Computed properties of MnFe2Co3P3 (Amm2)

This crystal was derived from MnNiP (P-62m) by replacing Ni by Co, then replacing 66.7% of the Mn by Fe in an ordered pattern.

The geometry is from PBEsol (VASP, 500 eV cutoff) under symmetry constraints. Values from the machine-learned potential PET-OMat-S follow a separate relaxation.

Computing times, on virtual CPUs of a shared server
Method | k-points | One run
PBEsol (VASP) | 7×7×10 | 3.6 min on 8 CPUs
PET-OMat-S | n/a | under 1 s on 1 CPU
One run is the wall time to compute the 9-atom cell from scratch, at fixed geometry with those k-points, plus any analysis of its bands, orbitals and charges, which differs between methods.

The density of states is a broadened average over interpolated bands, and can be 20% or more from the value at the Fermi level itself. The formation energy's elemental references include antiferromagnetic fcc Mn and orthorhombic P. The spins were started parallel, and another order may lie lower. A review of the runs doubts the density of states, as the average over energy may be far from the value at the Fermi level itself, and can even change the other way.

The crystal is orthorhombic, Amm2 (No. 38), with a = 3.407 Å, b = 9.883 Å, c = 5.676 Å. Its sites are P 2a (0, 0, 0.991), 4e (1/2, 0.330, 0.002); Fe 4d (0, 0.299, 0.300); Mn 2a (0, 0, 0.405); Co 4e (1/2, 0.127, 0.130), 2b (1/2, 0, 0.740).

Property | Method and value
Formation energy (eV/atom) | PBEsol gives −0.666, PET-OMat-S gives −0.565
Spin moment per atom (μB) | PBEsol gives 0.79
Volume per atom (Å³) | PBEsol gives 10.62, PET-OMat-S gives 11.03
Bulk modulus (GPa) | PET-OMat-S gives 199
Density of states within 0.4 eV of E_F (states/eV per atom) | PBEsol gives 0.64

It has no band gap in PBEsol, and the states at the Fermi level are mainly Fe d and Co d.

At 0 K, PET-OMat-S finds no imaginary vibration in a supercell of 18 atoms. Its PBEsol energy of mixing from MnCoP and FeCoP in the P-62m structure is −6 meV/atom.